Relaxed structures: TiCoSi

The amount of Ge in TiCoSi was varied, by putting it in place of one Si atom (next to 6 Co and 3 Ti) in cells of 27 and 18 atoms. In each cell the atoms and the lattice relaxed.

TiCoSi (P-62m), relaxed in PBE+rVV10L (VASP):
{"group": "P-62m", "cell": {"a": 6.009, "c": 3.704}, "sites": [["Co", "3f", 0, 0.7574, 0], ["Si", "1b", 0, 0, 0.5], ["Si", "2c", "1/3", "2/3", 0], ["Ti", "3g", 0, 0.4343, 0.5]]}

Ge substituting for Si (next to 6 Co and 3 Ti) in TiCoSi (P-62m), 11.1% Ge, relaxed in PBE (Quantum ESPRESSO):
{"group": "R3m", "cell": {"a": 10.439, "c": 11.208}, "sites": [["Co", "9b", 0.0808, 0.1616, 0.6666], ["Co", "9b", 0.0817, 0.1635, 0.3377], ["Co", "9b", 0.0818, 0.1637, 0.9957], ["Ge", "3a", 0, 0, 0.1667], ["Si", "3a", 0, 0, 0.5015], ["Si", "3a", 0, 0, 0.8318], ["Si", "18c", 0.0008, 0.334, 0.3333], ["Ti", "9b", 0.1866, 0.3733, 0.834], ["Ti", "9b", 0.1883, 0.3766, 0.5002], ["Ti", "9b", 0.1884, 0.3768, 0.1659]]}

Ge substituting for Si (next to 6 Co and 3 Ti) in TiCoSi (P-62m), 11.1% Ge, relaxed in PBE+rVV10L (VASP):
{"group": "R3m", "cell": {"a": 10.416, "c": 11.186}, "sites": [["Co", "9b", 0.0808, 0.1616, 0.6666], ["Co", "9b", 0.0817, 0.1635, 0.3378], ["Co", "9b", 0.0819, 0.1637, 0.9956], ["Ge", "3a", 0, 0, 0.1667], ["Si", "3a", 0, 0, 0.5015], ["Si", "3a", 0, 0, 0.8318], ["Si", "18c", 0.0008, 0.334, 0.3333], ["Ti", "9b", 0.1865, 0.3729, 0.8339], ["Ti", "9b", 0.1882, 0.3765, 0.5002], ["Ti", "9b", 0.1883, 0.3766, 0.1658]]}

Ge substituting for Si (next to 6 Co and 3 Ti) in TiCoSi (P-62m), 16.7% Ge, relaxed in PBE (Quantum ESPRESSO):
{"group": "P-62m", "cell": {"a": 6.03, "c": 7.491}, "sites": [["Co", "6i", 0, 0.7548, 0.255], ["Ge", "1a", 0, 0, 0], ["Si", "1b", 0, 0, 0.5], ["Si", "4h", "1/3", "2/3", 0.2504], ["Ti", "3f", 0, 0.4399, 0], ["Ti", "3g", 0, 0.4357, 0.5]]}

Ge substituting for Si (next to 6 Co and 3 Ti) in TiCoSi (P-62m), 16.7% Ge, relaxed in PBE+rVV10L (VASP):
{"group": "P-62m", "cell": {"a": 6.016, "c": 7.478}, "sites": [["Co", "6i", 0, 0.7547, 0.2552], ["Ge", "1a", 0, 0, 0], ["Si", "1b", 0, 0, 0.5], ["Si", "4h", "1/3", "2/3", 0.2505], ["Ti", "3f", 0, 0.4408, 0], ["Ti", "3g", 0, 0.4358, 0.5]]}
